Relaxed structures: CdSiP2

Biaxial strain was applied to CdSiP2 in the (100) plane. Positive strain is tensile. The atoms and the rest of the lattice relaxed, so that the only stress is the imposed one.

CdSiP2 (I-42d), -1% biaxial strain in the (100) plane, relaxed in r2SCAN (our DFT code):
{"group": "I2_12_12_1", "cell": {"a": 5.637, "b": 5.751, "c": 10.376}, "sites": [["Cd", "4c", 0, 0.25, 0.6241], ["P", "4a", 0.2047, 0.5, 0.25], ["P", "4b", 0.25, 0.0469, 0], ["Si", "4c", 0, 0.25, 0.1255]]}

CdSiP2 (I-42d), -1% biaxial strain in the (100) plane, relaxed in PBEsol (our DFT code):
{"group": "I2_12_12_1", "cell": {"a": 5.588, "b": 5.702, "c": 10.395}, "sites": [["Cd", "4c", 0, 0.25, 0.624], ["P", "4a", 0.2082, 0.5, 0.25], ["P", "4b", 0.25, 0.0435, 0], ["Si", "4c", 0, 0.25, 0.1255]]}

CdSiP2 (I-42d), -1% biaxial strain in the (100) plane, relaxed in LDA (VASP):
{"group": "I2_12_12_1", "cell": {"a": 5.545, "b": 5.66, "c": 10.377}, "sites": [["Cd", "4c", 0, 0.25, 0.624], ["P", "4a", 0.2095, 0.5, 0.25], ["P", "4b", 0.25, 0.0423, 0], ["Si", "4c", 0, 0.25, 0.1256]]}

CdSiP2 (I-42d), +1% biaxial strain in the (100) plane, relaxed in r2SCAN (our DFT code):
{"group": "I2_12_12_1", "cell": {"a": 5.638, "b": 5.751, "c": 10.586}, "sites": [["Cd", "4c", 0, 0.25, 0.6242], ["P", "4a", 0.2045, 0, 0.25], ["P", "4b", 0.25, 0.453, 0], ["Si", "4c", 0, 0.25, 0.1254]]}

CdSiP2 (I-42d), +1% biaxial strain in the (100) plane, relaxed in PBEsol (our DFT code):
{"group": "I2_12_12_1", "cell": {"a": 5.586, "b": 5.701, "c": 10.605}, "sites": [["Cd", "4c", 0, 0.25, 0.6241], ["P", "4a", 0.2081, 0, 0.25], ["P", "4b", 0.25, 0.4565, 0], ["Si", "4c", 0, 0.25, 0.1255]]}

CdSiP2 (I-42d), +1% biaxial strain in the (100) plane, relaxed in LDA (VASP):
{"group": "I2_12_12_1", "cell": {"a": 5.543, "b": 5.657, "c": 10.587}, "sites": [["Cd", "4c", 0, 0.25, 0.6241], ["P", "4a", 0.2095, 0, 0.25], ["P", "4b", 0.25, 0.4578, 0], ["Si", "4c", 0, 0.25, 0.1255]]}

CdSiP2 (I-42d), +2% biaxial strain in the (100) plane, relaxed in r2SCAN (our DFT code):
{"group": "I2_12_12_1", "cell": {"a": 5.582, "b": 5.808, "c": 10.691}, "sites": [["Cd", "4c", 0, 0.25, 0.6234], ["P", "4a", 0.2052, 0, 0.25], ["P", "4b", 0.25, 0.4523, 0], ["Si", "4c", 0, 0.25, 0.1258]]}

CdSiP2 (I-42d), +2% biaxial strain in the (100) plane, relaxed in PBEsol (our DFT code):
{"group": "I2_12_12_1", "cell": {"a": 5.527, "b": 5.757, "c": 10.71}, "sites": [["Cd", "4c", 0, 0.25, 0.6234], ["P", "4a", 0.2088, 0, 0.25], ["P", "4b", 0.25, 0.4557, 0], ["Si", "4c", 0, 0.25, 0.1259]]}

CdSiP2 (I-42d), +2% biaxial strain in the (100) plane, relaxed in LDA (VASP):
{"group": "I2_12_12_1", "cell": {"a": 5.483, "b": 5.713, "c": 10.691}, "sites": [["Cd", "4c", 0, 0.25, 0.6234], ["P", "4a", 0.2102, 0, 0.25], ["P", "4b", 0.25, 0.4571, 0], ["Si", "4c", 0, 0.25, 0.1259]]}

CdSiP2 (I-42d), +2% biaxial strain in the (100) plane, other dimensions held, relaxed in r2SCAN (our DFT code):
{"group": "I2_12_12_1", "cell": {"a": 5.694, "b": 5.808, "c": 10.691}, "sites": [["Cd", "4c", 0, 0.25, 0.6243], ["P", "4a", 0.2037, 0, 0.25], ["P", "4b", 0.25, 0.4523, 0], ["Si", "4c", 0, 0.25, 0.1254]]}

CdSiP2 (I-42d), +2% biaxial strain in the (100) plane, other dimensions held, relaxed in PBEsol (our DFT code):
{"group": "I2_12_12_1", "cell": {"a": 5.644, "b": 5.757, "c": 10.71}, "sites": [["Cd", "4c", 0, 0.25, 0.6243], ["P", "4a", 0.2073, 0, 0.25], ["P", "4b", 0.25, 0.4559, 0], ["Si", "4c", 0, 0.25, 0.1254]]}

CdSiP2 (I-42d), +2% biaxial strain in the (100) plane, other dimensions held, relaxed in LDA (VASP):
{"group": "I2_12_12_1", "cell": {"a": 5.601, "b": 5.713, "c": 10.691}, "sites": [["Cd", "4c", 0, 0.25, 0.6243], ["P", "4a", 0.2088, 0, 0.25], ["P", "4b", 0.25, 0.4574, 0], ["Si", "4c", 0, 0.25, 0.1254]]}
